Computed properties of NaTi2TaO6 (R-3)

NaTi2TaO6 was modelled from LiLa2TaO6 (R-3) by replacing La by Al, then replacing Li by Na, then replacing Al by Ti.

The geometry is from PBEsol (VASP, 520 eV cutoff) under symmetry constraints. Values from the machine-learned potential SevenNet-0 and N12 (VASP) follow a separate relaxation.

Computing times, on virtual CPUs of a shared Intel Xeon server
Method | k-points | One run
PBEsol (VASP) | 8×8×8 | not given
N12 (VASP) | 8×8×8 | not given
r2SCAN (GPAW) | 8×8×8 | 7.5 min on 8 CPUs
HSE06 (VASP) | 5×5×5 | not given
RPA@r2SCAN (VASP) | n/a | not given
SevenNet-0 | n/a | under 1 s on 1 CPU
PBEsol+DMFT (w2dynamics) | 8×8×8 | not given
One run is the wall time to compute the 10-atom cell from scratch, at fixed geometry with those k-points, plus any analysis of its bands, orbitals and charges, which differs between methods. The RPA's time for a cell covers about twenty starts of its program, on the primitive cell and several k-meshes, which count as one run. DMFT's k-points and times are for primitive cells, which can have fewer atoms, and one run covers its bands and all the iterations of its loop.

N12 is a nonseparable gradient functional of the Minnesota family, fitted to molecules and solids. The density of states is a broadened average over interpolated bands, and can be 20% or more from the value at the Fermi level itself.

The crystal is trigonal (R-3). Its primitive cell in extended XYZ format, in Å:
10
Lattice="2.6598 1.5356 4.7964 -2.6598 1.5356 4.7964 0 -3.0713 4.7964" pbc="T T T"
Na 0 0 0
O -0.628 -1.467 8.445
O 0.628 1.467 5.944
O 1.585 0.19 8.445
O -1.585 -0.19 5.944
O -0.957 1.278 8.445
O 0.957 -1.278 5.944
Ti 0 0 4.52
Ti 0 0 9.869
Ta 0 0 7.195

At 0 K, SevenNet-0 finds no imaginary vibration in a supercell of 80 atoms. The RPA's numerical error is about 5 meV per atom in a crystal with a clear gap and 15 in one without (40 in a magnetic metal), or at times three times that, so it doesn't resolve smaller differences. In RPA@r2SCAN (VASP), at the PBEsol geometry and so with some strain energy, this crystal's formation energy from the elements is −2.791 eV/atom.

Formation energy (eV/atom): PBEsol gives −2.746, SevenNet-0 gives −2.716, N12 gives −2.604
Volume per atom (Å³): PBEsol gives 11.75, SevenNet-0 gives 12.36, N12 gives 11.65
Bulk modulus (GPa): PBEsol gives 122, SevenNet-0 gives 90
Density of states within 0.4 eV of E_F (states/eV per atom): PBEsol gives 0.49, N12 gives 0.56
Shear modulus (GPa): PBEsol gives 58, SevenNet-0 gives 44
Debye temperature from elasticity (K): PBEsol gives 470, SevenNet-0 gives 415

It has no band gap in PBEsol, and the states at the Fermi level are mainly Ti d and Ta d. Dynamical mean-field theory (PBEsol+DMFT in w2dynamics; U = 4.6 eV and J = 0.57 eV on Ti d; a static U of 8 eV on O p) describes the paramagnet at 600 K. Such results depend on U and J, and some true Mott insulators stay metals. The paramagnet is a semimetal, or has a gap too narrow to survive at this temperature. It has no large unscreened d moment.